Relaxed structures: TaNb2C3

In TaNb2C3, every Nb atom was replaced by Ti or Hf. Each began in the structure of TaNb2C3, and the atoms and the lattice relaxed within its symmetry.

TaNb2C3 (P-3m1), relaxed in PBEsol (VASP):
{"group": "P-3m1", "cell": {"a": 3.144, "c": 7.705}, "sites": [["C", "1a", 0, 0, 0], ["C", "2d", "1/3", "2/3", 0.3351], ["Nb", "2d", "1/3", "2/3", 0.8345], ["Ta", "1b", 0, 0, 0.5]]}

TaTi2C3 (P-3m1), relaxed in PBEsol (VASP):
{"group": "P-3m1", "cell": {"a": 3.081, "c": 7.507}, "sites": [["C", "1a", 0, 0, 0], ["C", "2d", "1/3", "2/3", 0.329], ["Ta", "1b", 0, 0, 0.5], ["Ti", "2d", "1/3", "2/3", 0.8378]]}

TaHf2C3 (P-3m1), relaxed in PBE (GPAW):
{"group": "P-3m1", "cell": {"a": 3.245, "c": 7.964}, "sites": [["C", "1a", 0, 0, 0], ["C", "2d", "1/3", "2/3", 0.3417], ["Hf", "2d", "1/3", "2/3", 0.8312], ["Ta", "1b", 0, 0, 0.5]]}

TaHf2C3 (P-3m1), held on the lattice of TaNb2C3, relaxed in PBEsol (VASP):
{"group": "P-3m1", "cell": {"a": 3.144, "c": 7.705}, "sites": [["C", "1a", 0, 0, 0], ["C", "2d", "1/3", "2/3", 0.3403], ["Hf", "2d", "1/3", "2/3", 0.8314], ["Ta", "1b", 0, 0, 0.5]]}
